Crystal record: Pb4CdTeSe4 (I4/m)

This crystal was modelled from Pb4CdTe5 (I4/m; itself made from PbTe by substitution) by replacing 80% of the Te by Se in an ordered pattern.

r2SCAN: meta-GGA DFT (our DFT code), gave the structure
HSE06: hybrid DFT (our DFT code), relaxed for itself
PBEsol: plane-wave DFT (our DFT code), relaxed for itself
PET-MAD-S 1.6: machine-learned potential, relaxed for itself

Computing times, on virtual CPUs of a shared AMD EPYC server
Method | k-points | One run
r2SCAN (our DFT code) | 5×5×5 | 69 s on 1 CPU
PBEsol (our DFT code) | 5×5×5 | 43 s on 1 CPU
mBJ (VASP) | 5×5×5 | not given
B1WC (VASP) | 3×3×3 | not given
HSE06 (our DFT code) | 3×3×3 | 46 s on 2 CPUs
PET-MAD-S 1.6 | n/a | under 1 s on 1 CPU
One run is the wall time to compute the 10-atom cell from scratch, at fixed geometry with those k-points, plus any analysis of its bands, orbitals and charges, which differs between methods. Semilocal runs correct the energies, forces and stresses of HSE06 (our DFT code) for a coarse k-mesh, and a single run's time leaves them out.

Spin-orbit coupling is left out of the properties listed below, though the crystal holds Pb and Te. The HSE06 k-mesh is coarse, which can put its gap about 0.05 eV off.

Band gap (eV): r2SCAN gives 0.67, HSE06 gives 0.89, PBEsol gives 0.25
Formation energy (eV/atom): r2SCAN gives −0.617, HSE06 gives −0.556, PBEsol gives −0.471, PET-MAD-S 1.6 gives −0.625
Volume per atom (Å³): r2SCAN gives 29.32, HSE06 gives 29.23, PBEsol gives 28.18, PET-MAD-S 1.6 gives 29.39
Bulk modulus (GPa): PET-MAD-S 1.6 gives 44
Harmonic-mean electron mass (m_e): r2SCAN gives 0.210, HSE06 gives 0.204
Harmonic-mean hole mass (m_e): r2SCAN gives 0.32, HSE06 gives 0.32

In r2SCAN the gap is indirect; the conduction edge is mainly Cd s and Pb p. Local-orbital LDA in the program CP2K disagrees on the band gap, giving 0.00 eV.

At 0 K, r2SCAN finds no imaginary vibration at the zone centre.

{"space_group": "I4/m (No. 87)", "abc_angstrom": [9.76, 9.76, 6.155], "angles": [90, 90, 90], "sites": [["Cd", "2b", 0, 0, 0.5], ["Se", "8h", 0.3994, 0.2185, 0], ["Te", "2a", 0, 0, 0], ["Pb", "8h", 0.1075, 0.3074, 0]]}

Cd has 4 Se at 2.92 and 2 Te at 3.08 Å.